Relaxed structures: VNiSi

Biaxial strain was applied to VNiSi in the (010) plane. Positive strain is tensile. The atoms and the rest of the lattice relaxed, so that the only stress is the imposed one.

VNiSi (Pnma), -1% biaxial strain in the (010) plane, relaxed in r2SCAN (VASP):
{"group": "Pnma", "cell": {"a": 5.915, "b": 3.535, "c": 6.817}, "sites": [["Ni", "4c", 0.1467, 0.25, 0.4403], ["Si", "4c", 0.2292, 0.75, 0.6293], ["V", "4c", 0.0258, 0.25, 0.8327]]}

VNiSi (Pnma), -1% biaxial strain in the (010) plane, relaxed in PBEsol (VASP):
{"group": "Pnma", "cell": {"a": 5.868, "b": 3.547, "c": 6.797}, "sites": [["Ni", "4c", 0.1475, 0.25, 0.4404], ["Si", "4c", 0.2317, 0.75, 0.6278], ["V", "4c", 0.0259, 0.25, 0.8296]]}

VNiSi (Pnma), -2% biaxial strain in the (010) plane, relaxed in r2SCAN (VASP):
{"group": "Pnma", "cell": {"a": 5.856, "b": 3.579, "c": 6.748}, "sites": [["Ni", "4c", 0.1477, 0.25, 0.4408], ["Si", "4c", 0.2309, 0.75, 0.6268], ["V", "4c", 0.0249, 0.25, 0.8284]]}

VNiSi (Pnma), -2% biaxial strain in the (010) plane, relaxed in PBEsol (VASP):
{"group": "Pnma", "cell": {"a": 5.809, "b": 3.592, "c": 6.728}, "sites": [["Ni", "4c", 0.1485, 0.25, 0.4409], ["Si", "4c", 0.2334, 0.75, 0.6253], ["V", "4c", 0.0249, 0.25, 0.8252]]}

VNiSi (Pnma), -3% biaxial strain in the (010) plane, relaxed in r2SCAN (VASP):
{"group": "Pnma", "cell": {"a": 5.796, "b": 3.622, "c": 6.679}, "sites": [["Ni", "4c", 0.1488, 0.25, 0.4409], ["Si", "4c", 0.2324, 0.75, 0.6241], ["V", "4c", 0.0236, 0.25, 0.8242]]}

VNiSi (Pnma), -3% biaxial strain in the (010) plane, relaxed in PBEsol (VASP):
{"group": "Pnma", "cell": {"a": 5.75, "b": 3.636, "c": 6.659}, "sites": [["Ni", "4c", 0.1498, 0.25, 0.4409], ["Si", "4c", 0.2349, 0.75, 0.6223], ["V", "4c", 0.0235, 0.25, 0.8209]]}

VNiSi (Pnma), -3% biaxial strain in the (010) plane, other dimensions held, relaxed in r2SCAN (VASP):
{"group": "Pnma", "cell": {"a": 5.796, "b": 3.492, "c": 6.679}, "sites": [["Ni", "4c", 0.1469, 0.25, 0.4408], ["Si", "4c", 0.2309, 0.75, 0.6286], ["V", "4c", 0.0257, 0.25, 0.8303]]}

VNiSi (Pnma), -3% biaxial strain in the (010) plane, other dimensions held, relaxed in PBEsol (VASP):
{"group": "Pnma", "cell": {"a": 5.75, "b": 3.501, "c": 6.659}, "sites": [["Ni", "4c", 0.1476, 0.25, 0.441], ["Si", "4c", 0.2332, 0.75, 0.6275], ["V", "4c", 0.0259, 0.25, 0.8278]]}
